Relaxed structures: La3ZrO

One point defect at a time was put into La3ZrO: O vacancy; Zr vacancy. The perfect cell has 40 atoms. Its lattice was held, and the atoms relaxed.

La3ZrO (Pm-3m), relaxed in PBEsol:
{"group": "Pm-3m", "cell": {"a": 5.001}, "sites": [["La", "3c", 0, 0.5, 0.5], ["O", "1b", 0.5, 0.5, 0.5], ["Zr", "1a", 0, 0, 0]]}

A neutral O vacancy in La3ZrO (Pm-3m), 40-atom cell, relaxed in r2SCAN:
{"group": "Pm-3m", "cell": {"a": 10.184}, "sites": [["La", "6e", 0, 0, 0.2536], ["La", "6f", 0.2497, 0.5, 0.5], ["La", "12h", 0, 0.25, 0.5], ["O", "1b", 0.5, 0.5, 0.5], ["O", "3c", 0, 0.5, 0.5], ["O", "3d", 0, 0, 0.5], ["Zr", "8g", 0.2484, 0.2484, 0.2484]]}

A neutral O vacancy in La3ZrO (Pm-3m), 40-atom cell, relaxed in PBEsol:
{"group": "Pm-3m", "cell": {"a": 10.001}, "sites": [["La", "6e", 0, 0, 0.2522], ["La", "6f", 0.2497, 0.5, 0.5], ["La", "12h", 0, 0.2499, 0.5], ["O", "1b", 0.5, 0.5, 0.5], ["O", "3c", 0, 0.5, 0.5], ["O", "3d", 0, 0, 0.5], ["Zr", "8g", 0.2477, 0.2477, 0.2477]]}

A neutral Zr vacancy in La3ZrO (Pm-3m), 40-atom cell, relaxed in r2SCAN:
{"group": "Pm-3m", "cell": {"a": 10.184}, "sites": [["La", "12i", 0, 0.2523, 0.2523], ["La", "12j", 0.2502, 0.2502, 0.5], ["O", "8g", 0.248, 0.248, 0.248], ["Zr", "1b", 0.5, 0.5, 0.5], ["Zr", "3c", 0, 0.5, 0.5], ["Zr", "3d", 0, 0, 0.5]]}

A neutral Zr vacancy in La3ZrO (Pm-3m), 40-atom cell, relaxed in PBEsol:
{"group": "Pm-3m", "cell": {"a": 10.001}, "sites": [["La", "12i", 0, 0.2518, 0.2518], ["La", "12j", 0.2502, 0.2502, 0.5], ["O", "8g", 0.2487, 0.2487, 0.2487], ["Zr", "1b", 0.5, 0.5, 0.5], ["Zr", "3c", 0, 0.5, 0.5], ["Zr", "3d", 0, 0, 0.5]]}
